Relaxed structures: Ti2Pd2Sn

Films of Ti2Pd2Sn with (10-11) faces were cut to different thicknesses. Each has the bulk's composition, and bare surfaces. Indices refer to the conventional cell of the ordered crystal (R-3m). The in-plane lattice was held at the bulk's, and all atoms relaxed.

The (10-11) surface of Ti2Pd2Sn (R-3m), 3.7 Å film, spin-polarized, relaxed in r2SCAN:
5
Lattice="4.4927 0 0 -2.2463 4.932 0 0 0 16.0159" pbc="T T F"
Pd 0 2.082 6.699
Ti 2.246 3.841 7.165
Sn 2.246 1.01 8.008
Ti 0 3.111 8.851
Pd 2.246 4.87 9.317

The (10-11) surface of Ti2Pd2Sn (R-3m), 3.7 Å film, spin-polarized, relaxed in PBEsol:
5
Lattice="4.442 0 0 -2.221 4.9088 0 0 0 16.0159" pbc="T T F"
Pd 0 2.273 6.828
Ti 2.221 3.793 7.021
Sn 2.221 1.005 8.008
Ti 0 3.126 8.994
Pd 2.221 4.645 9.188

The (10-11) surface of Ti2Pd2Sn (R-3m), 7.4 Å film, spin-polarized, relaxed in r2SCAN:
10
Lattice="4.4927 0 0 -2.2463 4.932 0 0 0 19.7292" pbc="T T F"
Pd 0 1.948 6.672
Ti 2.246 3.824 7.301
Sn 2.246 0.846 7.791
Ti 0 3.013 8.815
Pd 0 0.388 9.605
Pd 2.246 2.641 10.124
Ti 2.246 0.016 10.914
Sn 0 2.183 11.938
Ti 2.246 4.137 12.428
Pd 2.246 1.081 13.058

The (10-11) surface of Ti2Pd2Sn (R-3m), 7.4 Å film, spin-polarized, relaxed in PBEsol:
10
Lattice="4.442 0 0 -2.221 4.9088 0 0 0 19.7292" pbc="T T F"
Pd 0 2.008 6.7
Ti 2.221 3.83 7.297
Sn 2.221 0.865 7.795
Ti 0 3.015 8.849
Pd 0 0.376 9.579
Pd 2.221 2.639 10.15
Ti 2.221 0 10.88
Sn 0 2.15 11.935
Ti 2.221 4.094 12.432
Pd 2.221 1.007 13.03
